Crystal record: Sn3GeSe4 (Cmc21)

Sn3GeSe4 was derived from SnSe (Pnma) by replacing 25% of the Sn by Ge in an ordered pattern.

Structure relaxed by r2SCAN+rVV10 in the program VASP. Also run on that structure: G0W0@HSE06 (VASP) and TASK (GPAW). Relaxed separately: rev-vdW-DF2 (Quantum ESPRESSO).

Computing times, on virtual CPUs of a shared Intel Xeon server
Method | k-points | One run
r2SCAN+rVV10 (VASP) | 4×4×2 | not given
rev-vdW-DF2 (Quantum ESPRESSO) | 4×4×2 | not given
r2SCAN+rVV10 (VASP, second run) | 4×4×2 | not given
TASK (GPAW) | 4×4×2 | not given
HSE06 (PySCF) | 2×2×1 | 20 min on 1 CPU
PBE0 (PySCF) | 2×2×1 | 28 min on 1 CPU
G0W0@HSE06 (VASP) | 2×2×1 | not given
evGW0@PBEsol (VASP) | 2×2×1 | not given
One run is the wall time to compute the 16-atom cell from scratch, at fixed geometry with those k-points, plus any analysis of its bands, orbitals and charges, which differs between methods.

The G0W0@HSE06 k-mesh misses a band edge, which was reached by a step of 0.35 eV along the r2SCAN+rVV10 bands. TASK is a meta-GGA for band gaps, whose exchange depends strongly on the kinetic energy density, with LDA correlation.

The crystal is orthorhombic, Cmc21 (No. 36), with a = 8.122 Å, b = 9.060 Å, c = 11.488 Å. Its sites are Se 4a (0, 0.132, 0.3463), 4a (0, 0.633, 0.3529), 8b (0.240, 0.375, 0.1449); Ge 4a (0, 0.190, 0.1292); Sn 4a (0, 0.674, 0.1176), 8b (0.251, 0.428, 0.3821). Sn has 3 Se at 2.73 to 2.81 Å; Ge has 3 Se at 2.55 to 2.58 Å.

Property | Method and value
Band gap (eV) | r2SCAN+rVV10 gives 0.96, G0W0@HSE06 gives 1.17, rev-vdW-DF2 gives 0.63, TASK gives 1.41
Formation energy (eV/atom) | r2SCAN+rVV10 gives −0.405, rev-vdW-DF2 gives −0.415
Volume per atom (Å³) | r2SCAN+rVV10 gives 26.42, rev-vdW-DF2 gives 26.45
Harmonic-mean electron mass (m_e) | TASK gives 0.230
Harmonic-mean hole mass (m_e) | r2SCAN+rVV10 gives 0.43, TASK gives 0.44

In r2SCAN+rVV10 the gap is indirect. The self-consistent evGW0@PBEsol in the program VASP gives a band gap of 0.99 eV. PBE0 typically makes a semiconductor's gap 0.5 eV too wide. The hybrid PBE0 in the program PySCF disagrees on the band gap, giving 1.97 eV.

Its r2SCAN+rVV10 energy of mixing from SnSe and GeSe in the Pnma structure is +4 meV/atom.